Relaxed structures: BaMg2Sb2

Superlattices of BaMg2Sb2 and CaMg2Sb2 were built with (110) interfaces. Each has n planes of Ba and then n of Ca, and n was varied. Indices refer to the conventional cell of the ordered crystal (I4/mmm). Each stands free: its atoms and lattice relaxed, so the two kinds of layer share one in-plane lattice. The two pure crystals are given unstrained, in the same structure.

BaMg2Sb2 (I4/mmm), relaxed in r2SCAN (VASP):
{"group": "I4/mmm", "cell": {"a": 4.572, "c": 14.817}, "sites": [["Ba", "2a", 0, 0, 0], ["Mg", "4d", 0, 0.5, 0.25], ["Sb", "4e", 0, 0, 0.3677]]}

BaMg2Sb2 (I4/mmm), relaxed in PBEsol (VASP):
{"group": "I4/mmm", "cell": {"a": 4.533, "c": 14.511}, "sites": [["Ba", "2a", 0, 0, 0], ["Mg", "4d", 0, 0.5, 0.25], ["Sb", "4e", 0, 0, 0.3722]]}

BaMg2Sb2 (I4/mmm), relaxed in SG4 (VASP):
{"group": "I4/mmm", "cell": {"a": 4.533, "c": 14.4}, "sites": [["Ba", "2a", 0, 0, 0], ["Mg", "4d", 0, 0.5, 0.25], ["Sb", "4e", 0, 0, 0.3733]]}

BaMg2Sb2 (I4/mmm), relaxed in LDA (GPAW):
{"group": "I4/mmm", "cell": {"a": 4.478, "c": 14.343}, "sites": [["Ba", "2a", 0, 0, 0], ["Mg", "4d", 0, 0.5, 0.25], ["Sb", "4e", 0, 0, 0.3715]]}

BaMg2Sb2 (I4/mmm), relaxed in r2SCAN+D3(BJ) (VASP):
{"group": "I4/mmm", "cell": {"a": 4.539, "c": 14.691}, "sites": [["Ba", "2a", 0, 0, 0], ["Mg", "4d", 0, 0.5, 0.25], ["Sb", "4e", 0, 0, 0.3686]]}

BaMg2Sb2 (I4/mmm), relaxed in HSE06 (VASP):
{"group": "I4/mmm", "cell": {"a": 4.563, "c": 14.748}, "sites": [["Ba", "2a", 0, 0, 0], ["Mg", "4d", 0, 0.5, 0.25], ["Sb", "4e", 0, 0, 0.3686]]}

BaCaMg4Sb4 (Cmmm), 1 + 1 superlattice, unstable to distortion according to a learned potential, relaxed in r2SCAN (VASP):
{"group": "Cmmm", "cell": {"a": 6.364, "b": 14.67, "c": 6.348}, "sites": [["Ba", "2c", 0, 0.5, 0.5], ["Ca", "2a", 0, 0, 0], ["Mg", "8m", 0.25, 0.25, 0.2514], ["Sb", "4i", 0, 0.3709, 0], ["Sb", "4j", 0, 0.1278, 0.5]]}

BaCaMg4Sb4 (Cmmm), 1 + 1 superlattice, unstable to distortion according to a learned potential, relaxed in PBEsol (VASP):
{"group": "Cmmm", "cell": {"a": 6.304, "b": 14.442, "c": 6.289}, "sites": [["Ba", "2c", 0, 0.5, 0.5], ["Ca", "2a", 0, 0, 0], ["Mg", "8m", 0.25, 0.25, 0.2515], ["Sb", "4i", 0, 0.3752, 0], ["Sb", "4j", 0, 0.1237, 0.5]]}

BaCaMg4Sb4 (Cmmm), 1 + 1 superlattice, unstable to distortion according to a learned potential, relaxed in SG4 (VASP):
{"group": "Cmmm", "cell": {"a": 6.302, "b": 14.302, "c": 6.296}, "sites": [["Ba", "2c", 0, 0.5, 0.5], ["Ca", "2a", 0, 0, 0], ["Mg", "8m", 0.25, 0.25, 0.2508], ["Sb", "4i", 0, 0.3768, 0], ["Sb", "4j", 0, 0.1224, 0.5]]}

BaCaMg4Sb4 (Cmmm), 1 + 1 superlattice, unstable to distortion according to a learned potential, relaxed in LDA (GPAW):
{"group": "Cmmm", "cell": {"a": 6.22, "b": 14.268, "c": 6.206}, "sites": [["Ba", "2c", 0, 0.5, 0.5], ["Ca", "2a", 0, 0, 0], ["Mg", "8m", 0.25, 0.25, 0.2515], ["Sb", "4i", 0, 0.3747, 0], ["Sb", "4j", 0, 0.1241, 0.5]]}

BaCaMg4Sb4 (Cmmm), 1 + 1 superlattice, unstable to distortion according to a learned potential, relaxed in r2SCAN+D3(BJ) (VASP):
{"group": "Cmmm", "cell": {"a": 6.314, "b": 14.551, "c": 6.297}, "sites": [["Ba", "2c", 0, 0.5, 0.5], ["Ca", "2a", 0, 0, 0], ["Mg", "8m", 0.25, 0.25, 0.2514], ["Sb", "4i", 0, 0.3719, 0], ["Sb", "4j", 0, 0.1269, 0.5]]}

BaCaMg4Sb4 (Cmmm), 1 + 1 superlattice, unstable to distortion according to a learned potential, relaxed in HSE06 (VASP):
{"group": "Cmmm", "cell": {"a": 6.346, "b": 14.613, "c": 6.336}, "sites": [["Ba", "2c", 0, 0.5, 0.5], ["Ca", "2a", 0, 0, 0], ["Mg", "8m", 0.25, 0.25, 0.2514], ["Sb", "4i", 0, 0.3719, 0], ["Sb", "4j", 0, 0.1269, 0.5]]}

BaCaMg4Sb4 (Cmme), 2 + 2 superlattice, unstable to distortion according to a learned potential, relaxed in PBEsol (VASP):
{"group": "Cmme", "cell": {"a": 6.309, "b": 14.433, "c": 12.577}, "sites": [["Ba", "4g", 0, 0.25, 0.371], ["Ca", "4g", 0, 0.25, 0.884], ["Mg", "4a", 0.25, 0, 0], ["Mg", "4b", 0.25, 0, 0.5], ["Mg", "8l", 0.25, 0, 0.2465], ["Sb", "8m", 0, 0.1238, 0.6292], ["Sb", "8m", 0, 0.1279, 0.1203]]}

BaCaMg4Sb4 (Cmme), 2 + 2 superlattice, unstable to distortion according to a learned potential, relaxed in HSE06 (VASP):
{"group": "Cmme", "cell": {"a": 6.35, "b": 14.607, "c": 12.676}, "sites": [["Ba", "4g", 0, 0.25, 0.3704], ["Ca", "4g", 0, 0.25, 0.8861], ["Mg", "4a", 0.25, 0, 0], ["Mg", "4b", 0.25, 0, 0.5], ["Mg", "8l", 0.25, 0, 0.2467], ["Sb", "8m", 0, 0.1205, 0.6292], ["Sb", "8m", 0, 0.1246, 0.1203]]}

CaMg2Sb2 (I4/mmm), unstable to distortion according to a learned potential, relaxed in PBEsol (VASP):
{"group": "I4/mmm", "cell": {"a": 4.376, "c": 14.243}, "sites": [["Ca", "2a", 0, 0, 0], ["Mg", "4d", 0, 0.5, 0.25], ["Sb", "4e", 0, 0, 0.3804]]}

CaMg2Sb2 (I4/mmm), unstable to distortion according to a learned potential, relaxed in SG4 (VASP):
{"group": "I4/mmm", "cell": {"a": 4.374, "c": 14.143}, "sites": [["Ca", "2a", 0, 0, 0], ["Mg", "4d", 0, 0.5, 0.25], ["Sb", "4e", 0, 0, 0.3815]]}

CaMg2Sb2 (I4/mmm), unstable to distortion according to a learned potential, relaxed in HSE06 (VASP):
{"group": "I4/mmm", "cell": {"a": 4.405, "c": 14.42}, "sites": [["Ca", "2a", 0, 0, 0], ["Mg", "4d", 0, 0.5, 0.25], ["Sb", "4e", 0, 0, 0.3768]]}
